Relaxed structures: TiPt

The crystal structure of TiPt was changed from Pmma to CsCl type or CuPt type. The composition was held, and the atoms and the lattice relaxed within each structure's symmetry.

TiPt (Pmma), relaxed in r2SCAN (VASP):
{"group": "Pmma", "cell": {"a": 4.607, "b": 2.764, "c": 4.853}, "sites": [["Pt", "2f", 0.25, 0.5, 0.3119], ["Ti", "2e", 0.25, 0, 0.8012]]}

TiPt (Pmma), relaxed in r2SCAN-L (VASP):
{"group": "Pmma", "cell": {"a": 4.631, "b": 2.774, "c": 4.866}, "sites": [["Pt", "2f", 0.25, 0.5, 0.31], ["Ti", "2e", 0.25, 0, 0.801]]}

TiPt (Pm-3m), unstable to distortion according to a learned potential, relaxed in r2SCAN (VASP):
{"group": "Pm-3m", "cell": {"a": 3.163}, "sites": [["Pt", "1b", 0.5, 0.5, 0.5], ["Ti", "1a", 0, 0, 0]]}

TiPt (Pm-3m), unstable to distortion according to a learned potential, relaxed in r2SCAN-L (VASP):
{"group": "Pm-3m", "cell": {"a": 3.174}, "sites": [["Pt", "1b", 0.5, 0.5, 0.5], ["Ti", "1a", 0, 0, 0]]}

TiPt (R-3m), relaxed in r2SCAN (VASP):
{"group": "R-3m", "cell": {"a": 2.895, "c": 13.054}, "sites": [["Pt", "3b", 0, 0, 0.5], ["Ti", "3a", 0, 0, 0]]}

TiPt (R-3m), relaxed in r2SCAN-L (VASP):
{"group": "R-3m", "cell": {"a": 2.9, "c": 13.155}, "sites": [["Pt", "3b", 0, 0, 0.5], ["Ti", "3a", 0, 0, 0]]}

TiPt (R-3m), relaxed in LDA (SIESTA):
{"group": "R-3m", "cell": {"a": 2.808, "c": 13.143}, "sites": [["Pt", "3b", 0, 0, 0.5], ["Ti", "3a", 0, 0, 0]]}
